Relaxed structures: FeCo2Ni

The amount of Cu in FeCo2Ni was varied, by putting it in place of one Fe atom in cells of 32 and 16 atoms. In each cell the atoms and the lattice relaxed.

Cu substituting for Fe in FeCo2Ni (P4/mmm), 12.5% Cu, spin-polarized, relaxed in PBEsol (VASP):
{"group": "I4/mmm", "cell": {"a": 9.812, "c": 7.027}, "sites": [["Co", "16k", 0.1251, 0.3749, 0.25], ["Co", "16m", 0.1252, 0.1252, 0.2489], ["Cu", "2b", 0, 0, 0.5], ["Fe", "2a", 0, 0, 0], ["Fe", "4c", 0, 0.5, 0], ["Fe", "8h", 0.2496, 0.2496, 0], ["Ni", "8i", 0, 0.2498, 0], ["Ni", "8j", 0, 0.2501, 0.5]]}

Cu substituting for Fe in FeCo2Ni (P4/mmm), 25% Cu, spin-polarized, relaxed in PBEsol (VASP):
{"group": "I4/mmm", "cell": {"a": 6.923, "c": 7.06}, "sites": [["Co", "16n", 0, 0.2509, 0.2499], ["Cu", "2b", 0, 0, 0.5], ["Fe", "2a", 0, 0, 0], ["Fe", "4c", 0, 0.5, 0], ["Ni", "8h", 0.2497, 0.2497, 0]]}
